Relaxed structures: BiSb3Te6

In a sheet of BiSb3Te6, every Bi atom was replaced by Sc, Y or In. Each began in the structure of BiSb3Te6, and the atoms and the in-plane lattice relaxed within its symmetry.

A sheet of ScSb3Te6, relaxed in PBEsol (VASP):
10
Lattice="-4.1852 0 0 0 -7.3108 0 0 0 20.2372" pbc="T T F"
Te 0 -4.835 6.436
Te -2.093 -1.229 6.448
Sb -2.093 -6.093 8.071
Sb 0 -2.408 8.233
Te -2.093 -3.612 10.161
Te 0 -0.041 10.179
Sc -2.093 -1.262 11.912
Sb 0 -4.846 12.229
Te 0 -2.317 13.6
Te -2.093 -6.256 13.709

A sheet of YSb3Te6, relaxed in PBEsol (VASP):
10
Lattice="-4.2387 0 0 0 -7.402 0 0 0 20.3304" pbc="T T F"
Te 0 -4.895 6.452
Te -2.119 -1.262 6.487
Sb -2.119 -6.172 8.053
Sb 0 -2.451 8.253
Te -2.119 -3.708 10.149
Te 0 -0.011 10.139
Y -2.119 -1.272 12.008
Sb 0 -4.883 12.283
Te -2.119 -6.205 13.823
Te 0 -2.449 13.795

A sheet of InSb3Te6, relaxed in PBEsol (VASP):
10
Lattice="-4.242 0 0 0 -7.2913 0 0 0 20.2703" pbc="T T F"
Te -2.121 -1.229 6.449
Te 0 -4.914 6.471
Sb -2.121 -6.098 8.167
Sb 0 -2.445 8.171
Te -2.121 -3.612 10.123
Te 0 -0.056 10.158
Sb 0 -4.829 12.1
In -2.121 -1.187 12.087
Te -2.121 -6.063 13.745
Te 0 -2.379 13.67

A sheet of YSb3Te6, held on the lattice of BiSb3Te6, relaxed in PBEsol (VASP):
10
Lattice="-4.2611 0 0 0 -7.3935 0 0 0 20.4074" pbc="T T F"
Te 0 -4.901 6.497
Te -2.131 -1.272 6.532
Sb -2.131 -6.172 8.094
Sb 0 -2.456 8.294
Te -2.131 -3.703 10.188
Te 0 -0.01 10.176
Y -2.131 -1.264 12.044
Sb 0 -4.871 12.316
Te 0 -2.434 13.825
Te -2.131 -6.187 13.853
